Relaxed structures: CsHSO4

A uniaxial stress strained CsHSO4 along [100]. Positive strain is tensile. The atoms and the rest of the lattice relaxed, so that the only stress is the imposed one.

CsHSO4 (P21/c), relaxed in PBEsol (Quantum ESPRESSO):
{"group": "P2_1/c", "cell": {"a": 8.184, "b": 5.793, "c": 11.054, "beta": 119.81}, "sites": [["Cs", "4e", 0.286, 0.743, 0.1513], ["H", "4e", 0.0215, 0.0051, 0.7719], ["O", "4e", 0.1086, 0.0393, 0.3695], ["O", "4e", 0.1208, 0.0376, 0.88], ["O", "4e", 0.3055, 0.2482, 0.2976], ["O", "4e", 0.3867, 0.24, 0.5452], ["S", "4e", 0.2409, 0.239, 0.3993]]}

CsHSO4 (P21/c), -0.8% uniaxial strain along [100], relaxed in PBEsol (Quantum ESPRESSO):
{"group": "P2_1/c", "cell": {"a": 8.119, "b": 5.814, "c": 11.038, "beta": 119.67}, "sites": [["Cs", "4e", 0.2855, 0.7426, 0.1504], ["H", "4e", 0.0215, 0.006, 0.7722], ["O", "4e", 0.1084, 0.0391, 0.3694], ["O", "4e", 0.1206, 0.0392, 0.8802], ["O", "4e", 0.3048, 0.248, 0.2957], ["O", "4e", 0.3891, 0.2389, 0.5442], ["S", "4e", 0.2413, 0.2382, 0.3986]]}

CsHSO4 (P21/c), -1.6% uniaxial strain along [100], relaxed in PBEsol (Quantum ESPRESSO):
{"group": "P2_1/c", "cell": {"a": 8.054, "b": 5.847, "c": 11.005, "beta": 119.55}, "sites": [["Cs", "4e", 0.285, 0.742, 0.1492], ["H", "4e", 0.0216, 0.0066, 0.7722], ["O", "4e", 0.1085, 0.0397, 0.3693], ["O", "4e", 0.1211, 0.0411, 0.8804], ["O", "4e", 0.3028, 0.2475, 0.2921], ["O", "4e", 0.3931, 0.2377, 0.5422], ["S", "4e", 0.2421, 0.2376, 0.3973]]}

CsHSO4 (P21/c), -2.4% uniaxial strain along [100], relaxed in PBEsol (Quantum ESPRESSO):
{"group": "P2_1/c", "cell": {"a": 7.988, "b": 5.872, "c": 10.981, "beta": 119.41}, "sites": [["Cs", "4e", 0.2845, 0.7418, 0.1481], ["H", "4e", 0.0213, 0.0069, 0.7721], ["O", "4e", 0.1083, 0.0403, 0.3695], ["O", "4e", 0.1205, 0.0423, 0.8804], ["O", "4e", 0.3016, 0.2476, 0.29], ["O", "4e", 0.3955, 0.2379, 0.5411], ["S", "4e", 0.2424, 0.2376, 0.3966]]}

CsHSO4 (P21/c), -2.4% uniaxial strain along [100], other dimensions held, relaxed in PBEsol (Quantum ESPRESSO):
{"group": "P2_1/c", "cell": {"a": 7.989, "b": 5.792, "c": 10.989, "beta": 119.21}, "sites": [["Cs", "4e", 0.2843, 0.743, 0.1491], ["H", "4e", 0.021, 0.0057, 0.7715], ["O", "4e", 0.109, 0.0381, 0.3699], ["O", "4e", 0.1204, 0.0389, 0.8798], ["O", "4e", 0.3041, 0.2477, 0.2917], ["O", "4e", 0.3941, 0.2397, 0.5416], ["S", "4e", 0.2429, 0.2383, 0.3972]]}
